Relaxed structures: CdZn2SSe2

Hydrostatic pressure was applied to CdZn2SSe2. The atoms and the lattice relaxed at each pressure.

CdZn2SSe2 (P3m1), at 0.5 GPa, relaxed in PBEsol:
{"group": "P3m1", "cell": {"a": 4.014, "c": 9.859}, "sites": [["Cd", "1b", "1/3", "2/3", 0.9944], ["S", "1a", 0, 0, 0.9011], ["Se", "1b", "1/3", "2/3", 0.2598], ["Se", "1c", "2/3", "1/3", 0.587], ["Zn", "1a", 0, 0, 0.6672], ["Zn", "1c", "2/3", "1/3", 0.3404]]}

CdZn2SSe2 (P3m1), at 1 GPa, relaxed in PBEsol:
{"group": "P3m1", "cell": {"a": 4.004, "c": 9.836}, "sites": [["Cd", "1b", "1/3", "2/3", 0.9945], ["S", "1a", 0, 0, 0.9011], ["Se", "1b", "1/3", "2/3", 0.2599], ["Se", "1c", "2/3", "1/3", 0.5869], ["Zn", "1a", 0, 0, 0.6672], ["Zn", "1c", "2/3", "1/3", 0.3404]]}

CdZn2SSe2 (P3m1), at 1.5 GPa, relaxed in PBEsol:
{"group": "P3m1", "cell": {"a": 3.994, "c": 9.814}, "sites": [["Cd", "1b", "1/3", "2/3", 0.9947], ["S", "1a", 0, 0, 0.901], ["Se", "1b", "1/3", "2/3", 0.2599], ["Se", "1c", "2/3", "1/3", 0.5869], ["Zn", "1a", 0, 0, 0.6671], ["Zn", "1c", "2/3", "1/3", 0.3404]]}
